Cubic Tm4CoGa6Al6 from first principles

The starting structure is that of Lu4NiGa12 (Im-3m), with Lu replaced by Tm, Ni replaced by Co, and the Ga on one of its sites replaced by Al.

Method
VASP relaxed the atoms and the lattice in PBE, with PBE PAW potentials (Al, Co, Ga_d, Tm_3), a 520 eV cutoff, Gaussian smearing of 0.1 eV and 5×5×5 k-points along the computed cell's own vectors. The spins are collinear and spin–orbit coupling is left out, so no moment has an orbital part. An atom's moment is the part within a sphere round it, so the atoms' moments needn't add up to the cell's.

Computing times, on virtual CPUs of a shared server
Method | k-points | Work | Runs | Total CPU time
PBE (VASP) | 5×5×5 | 1 cell of 17 atoms, relaxed | 2 | 17 min
A total includes any relaxation, mostly from another method's geometry, and further runs for band edges, spin states, other properties or references, whose cells and meshes can differ.

The 4f electrons of Tm are frozen in the core, as in Tm³⁺, so no computed moment includes theirs. By Hund's rules the free ion has 7 μB, from spin and orbit together, and a crystal's field can lower that. The PBE formation energy is against the pure elements, each relaxed by the same method, and has no fitted corrections. In a test on known compounds, such values lay typically 0.05 eV per atom from measured enthalpies, and over 0.18 in one case of ten. It doesn't show whether the crystal is stable against other compounds.

Structure
The crystal is cubic, Im-3m (No. 229), with a = 8.520 Å. These and the sites are of the conventional cell, and the computed one has 17 atoms.

Element | Site | Position | Spin moment in PBE, without the 4f electrons of Tm (μB)
Al | 12e | 0, 0, 0.2802 | 0.00
Co | 2a | 0, 0, 0 | 0.00
Ga | 12d | 0, 1/4, 1/2 | 0.00
Tm | 8c | 1/4, 1/4, 1/4 | 0.00

Results
Net spin moment of the 17-atom cell, without the 4f electrons of Tm: PBE gives 0.00 μB
Formation energy: PBE gives −0.491 eV/atom
Volume: PBE gives 18.19 Å³ per atom

In PBE the state given has no atom with a moment of 0.1 μB or more, and no gap or one of under 0.1 eV. Its spins started with sizes of 2.5 μB on Co. The crystal was relaxed from a start with parallel spins. No antiparallel start was tried, and one might keep its moments. The relaxation kept the symmetry of the atoms and their starting spins. Any distortions of under 0.02 Å were then averaged out.